Relaxed structures: Mo2CoAl9

One point defect at a time was put into Mo2CoAl9: Co-on-Al antisite (site 1 of 5); Al vacancy (site 5 of 5); Al-on-Mo antisite (next to 9 Al and 3 Co). The perfect cell has 36 atoms. Its lattice was held, and the atoms relaxed.

Mo2CoAl9 (P1), relaxed in r2SCAN:
36
Lattice="-7.2627 -4.1931 0 0 -8.3862 0 2.4209 1.3977 8.6377" pbc="T T T"
Co -2.42 -6.988 0.097
Co -4.841 -2.794 0.097
Co 0.001 -2.794 0.097
Al -5.638 -9.809 2.092
Al -3.212 -8.364 2.091
Al -5.677 -6.986 2.091
Al -0.835 -6.986 2.091
Al -3.217 -5.616 2.092
Al -5.633 -4.171 2.091
Al -0.791 -4.171 2.091
Al -3.256 -2.793 2.091
Al -0.796 -1.423 2.092
Al -2.421 -6.989 4.285
Mo -4.842 -5.591 4.285
Mo 0 -5.591 4.285
Al -4.842 -2.795 4.285
Al 0 -2.795 4.285
Mo -2.421 -1.398 4.285
Al -4.841 -8.386 4.387
Al -2.42 -4.193 4.387
Al 0 0 4.387
Al -3.948 -9.803 6.543
Al -1.673 -8.452 6.542
Al -4.062 -6.904 6.542
Al 0.78 -6.904 6.542
Al -1.527 -5.61 6.543
Al -4.094 -4.258 6.542
Al 0.748 -4.258 6.542
Al -1.641 -2.711 6.542
Al 0.894 -1.417 6.543
Al -4.842 -8.386 8.574
Mo -2.421 -6.989 8.615
Al -2.421 -4.193 8.574
Mo -4.842 -2.796 8.615
Mo 0 -2.796 8.615
Al 0 0 8.574

Mo2CoAl9 (P1), relaxed in PBEsol:
36
Lattice="-7.2672 -4.1957 0 0 -8.3915 0 2.4224 1.3986 8.621" pbc="T T T"
Co -2.422 -6.992 0.1
Co -4.844 -2.796 0.1
Co 0.001 -2.796 0.1
Al -5.644 -9.814 2.086
Al -3.213 -8.372 2.085
Al -5.677 -6.988 2.086
Al -0.832 -6.988 2.086
Al -3.222 -5.618 2.086
Al -5.636 -4.177 2.085
Al -0.791 -4.177 2.085
Al -3.255 -2.792 2.086
Al -0.8 -1.423 2.086
Al -2.423 -6.993 4.273
Mo -4.845 -5.594 4.278
Mo 0 -5.594 4.278
Al -4.845 -2.797 4.273
Al 0 -2.797 4.273
Mo -2.422 -1.399 4.278
Al -4.844 -8.392 4.383
Al -2.422 -4.196 4.383
Al 0 0 4.383
Al -3.947 -9.817 6.531
Al -1.683 -8.456 6.53
Al -4.059 -6.901 6.531
Al 0.786 -6.901 6.531
Al -1.524 -5.621 6.531
Al -4.106 -4.26 6.53
Al 0.739 -4.26 6.53
Al -1.636 -2.705 6.531
Al 0.898 -1.426 6.531
Al -4.845 -8.392 8.553
Mo -2.423 -6.994 8.599
Al -2.423 -4.196 8.553
Mo -4.845 -2.798 8.599
Mo -0.001 -2.798 8.599
Al 0 0 8.553

A neutral Co-on-Al antisite (site 1 of 5) in Mo2CoAl9 (P1), 36-atom cell, spin-polarized, relaxed in r2SCAN:
36
Lattice="-7.2627 -4.1931 0 0 -8.3862 0 2.4209 1.3977 8.6377" pbc="T T T"
Co -4.885 -11.148 0.117
Co -7.174 -6.991 0.138
Co -2.371 -7.037 0.127
Al -5.632 -9.764 2.108
Al -3.215 -8.362 2.096
Al -5.676 -6.96 2.135
Al -0.839 -6.927 2.125
Al -3.253 -5.581 2.121
Al -5.672 -4.139 2.094
Al -0.831 -4.117 2.099
Al -3.261 -2.778 2.08
Al -0.805 -1.371 2.101
Mo -0.04 -5.522 4.22
Al -4.905 -11.133 4.332
Mo -2.443 -9.766 4.27
Al -2.45 -6.959 4.275
Mo -4.891 -5.532 4.301
Al -0.018 -2.773 4.311
Al -4.867 -8.355 4.381
Al -0.051 -8.321 4.407
Al -2.452 -4.182 4.422
Co 0.947 -7.267 6.426
Al -3.981 -9.833 6.501
Al -1.68 -8.462 6.528
Al -4.031 -6.901 6.492
Al -1.34 -5.793 6.538
Al -1.621 -2.742 6.537
Al 0.831 -4.476 6.562
Al -4.122 -4.241 6.561
Al 0.882 -1.454 6.562
Al 0.01 -8.337 8.507
Al -2.424 -4.191 8.544
Al -4.798 -8.317 8.568
Mo -2.443 -6.94 8.622
Mo 2.348 -6.9 8.619
Mo -0.001 -2.852 8.609

A neutral Co-on-Al antisite (site 1 of 5) in Mo2CoAl9 (P1), 36-atom cell, spin-polarized, relaxed in PBEsol:
36
Lattice="-7.2672 -4.1957 0 0 -8.3915 0 2.4224 1.3986 8.621" pbc="T T T"
Mo -0.003 -8.283 0.002
Co -4.907 -11.189 0.124
Co -2.339 -7.028 0.117
Co -0.008 -2.765 0.125
Al -5.664 -9.795 2.104
Al -3.199 -8.384 2.079
Al -5.686 -7.009 2.082
Al -0.824 -6.944 2.113
Al -3.24 -5.611 2.067
Al -5.632 -4.185 2.094
Al -0.865 -4.107 2.088
Al -3.273 -2.758 2.071
Al -0.766 -1.371 2.102
Mo -0.052 -5.519 4.206
Al -4.935 -11.126 4.34
Mo -2.43 -9.776 4.263
Al -2.444 -6.976 4.275
Mo -4.862 -5.572 4.263
Al -0.009 -2.782 4.303
Al -4.855 -8.344 4.384
Al -0.012 -8.305 4.426
Al -2.471 -4.206 4.418
Al -3.989 -9.798 6.496
Al -1.642 -8.506 6.536
Co 0.865 -7.152 6.466
Al -3.988 -6.822 6.527
Al -1.306 -5.849 6.544
Al 0.801 -4.457 6.55
Al -4.235 -4.181 6.547
Al -1.657 -2.753 6.517
Al 0.894 -1.47 6.537
Al -4.844 -8.267 8.549
Al -2.444 -4.297 8.491
Al 0.107 0.056 8.489
Mo -2.389 -7.043 8.617
Mo -0.058 -2.81 8.577

A neutral Al vacancy (site 5 of 5) in Mo2CoAl9 (P1), 36-atom cell, relaxed in r2SCAN:
35
Lattice="-7.2627 -4.1931 0 0 -8.3862 0 2.4209 1.3977 8.6377" pbc="T T T"
Co -2.393 -7.034 0.135
Co -4.816 -2.782 0.133
Co -0.054 -2.765 0.133
Al -5.629 -9.804 2.126
Al -3.222 -8.359 2.109
Al -5.676 -6.988 2.099
Al -3.174 -5.624 2.085
Al -5.658 -4.199 2.141
Al -0.803 -4.141 2.111
Al -3.273 -2.823 2.096
Al -0.789 -7.015 2.177
Al -0.805 -1.384 2.15
Al -2.359 -7.023 4.296
Mo -4.734 -5.646 4.273
Mo -0.005 -5.473 4.283
Al -4.915 -2.846 4.297
Al 0.005 -2.713 4.289
Mo -2.521 -1.46 4.27
Al -4.842 -8.386 4.395
Al -2.425 -4.194 4.376
Al -1.622 -8.431 6.431
Al 0.772 -6.951 6.446
Al 0.847 -1.367 6.421
Al -1.527 -5.63 6.532
Al -4.112 -4.252 6.536
Al 0.739 -4.252 6.543
Al -1.62 -2.698 6.521
Al -3.945 -9.812 6.552
Al -4.071 -6.901 6.551
Al -0.005 -8.386 8.527
Al -4.85 -8.395 8.596
Mo -2.435 -7.007 8.612
Mo 2.411 -6.979 8.631
Al -2.409 -4.185 8.567
Mo 0.026 -2.784 8.602

A neutral Al vacancy (site 5 of 5) in Mo2CoAl9 (P1), 36-atom cell, relaxed in PBEsol:
35
Lattice="-7.2672 -4.1957 0 0 -8.3915 0 2.4224 1.3986 8.621" pbc="T T T"
Co -2.381 -7.044 0.138
Co -4.822 -2.791 0.135
Co -0.061 -2.756 0.136
Al -5.637 -9.807 2.118
Al -3.226 -8.37 2.103
Al -5.674 -6.99 2.09
Al -3.176 -5.627 2.076
Al -5.665 -4.21 2.14
Al -0.801 -4.146 2.104
Al -3.274 -2.823 2.091
Al -0.78 -7.019 2.178
Al -0.811 -1.377 2.152
Al -2.353 -7.031 4.285
Mo -4.732 -5.653 4.266
Mo -0.005 -5.471 4.277
Al -4.928 -2.853 4.285
Al 0.005 -2.705 4.277
Mo -2.528 -1.463 4.265
Al -4.846 -8.391 4.39
Al -2.426 -4.197 4.37
Al -1.626 -8.437 6.415
Al 0.773 -6.952 6.43
Al 0.848 -1.367 6.403
Al -3.943 -9.827 6.541
Al -4.071 -6.898 6.54
Al -1.524 -5.639 6.524
Al -4.121 -4.257 6.527
Al 0.731 -4.254 6.532
Al -1.618 -2.693 6.512
Al -0.008 -8.391 8.509
Al -2.408 -4.187 8.548
Al -4.854 -8.401 8.575
Mo -2.438 -7.013 8.594
Mo 2.41 -6.985 8.613
Mo 0.029 -2.783 8.585

A neutral Al-on-Mo antisite (next to 9 Al and 3 Co) in Mo2CoAl9 (P1), 36-atom cell, spin-polarized, relaxed in r2SCAN:
36
Lattice="-7.2627 -4.1931 0 0 -8.3862 0 2.4209 1.3977 8.6377" pbc="T T T"
Al 0.002 0 0.01
Co -5.038 -11.293 0.116
Co -2.223 -7.107 0.108
Co 0.003 -2.568 0.107
Al -5.644 -9.802 2.089
Al -3.214 -8.371 2.081
Al -5.671 -6.989 2.08
Al -0.81 -6.983 2.148
Al -3.197 -5.631 2.065
Al -0.792 -4.14 2.067
Al -3.275 -2.798 2.073
Al -0.804 -1.404 2.149
Al -5.64 -4.194 2.157
Al -4.835 -11.172 4.326
Mo -2.414 -9.778 4.277
Al -2.433 -6.989 4.296
Mo -4.829 -5.617 4.275
Mo -0.023 -5.572 4.276
Al 0.004 -2.805 4.305
Al -4.843 -8.385 4.373
Al -2.42 -4.192 4.361
Al 0 -0.002 4.352
Al -3.958 -9.811 6.501
Al -1.694 -8.462 6.544
Al 0.794 -6.907 6.494
Al -1.508 -5.629 6.547
Al -4.1 -4.245 6.497
Al -1.65 -2.719 6.55
Al 0.895 -1.406 6.55
Al -4.056 -6.876 6.551
Al 0.753 -4.264 6.556
Al -0.044 -8.408 8.567
Al -4.84 -8.33 8.571
Mo -2.42 -6.992 8.606
Al -2.38 -4.227 8.568
Mo -0.005 -2.793 8.606

A neutral Al-on-Mo antisite (next to 9 Al and 3 Co) in Mo2CoAl9 (P1), 36-atom cell, spin-polarized, relaxed in PBEsol:
36
Lattice="-7.2672 -4.1957 0 0 -8.3915 0 2.4224 1.3986 8.621" pbc="T T T"
Al 0.003 0.001 0.015
Co -2.188 -7.118 0.109
Co -5.066 -2.934 0.117
Co -0.007 -2.534 0.11
Al -3.202 -5.642 2.044
Al -0.787 -4.141 2.047
Al -5.65 -9.812 2.073
Al -3.213 -8.375 2.064
Al -5.677 -6.993 2.063
Al -0.815 -6.976 2.141
Al -5.63 -4.199 2.148
Al -3.283 -2.79 2.052
Al -0.811 -1.413 2.143
Al -4.834 -11.177 4.314
Mo -2.414 -9.782 4.266
Al -2.437 -6.992 4.29
Mo -4.836 -5.622 4.263
Mo -0.021 -5.575 4.264
Al 0.004 -2.811 4.3
Al -4.847 -8.39 4.367
Al -2.422 -4.196 4.353
Al 0 -0.002 4.352
Al -3.945 -9.816 6.498
Al -1.699 -8.475 6.545
Al 0.791 -6.897 6.487
Al -1.501 -5.638 6.547
Al -4.113 -4.259 6.491
Al -1.652 -2.715 6.549
Al 0.899 -1.415 6.548
Al -4.06 -6.873 6.551
Al 0.745 -4.268 6.557
Al -0.034 -8.4 8.543
Al -4.839 -8.34 8.55
Al -2.393 -4.235 8.544
Mo -2.421 -7.002 8.589
Mo -0.008 -2.792 8.595
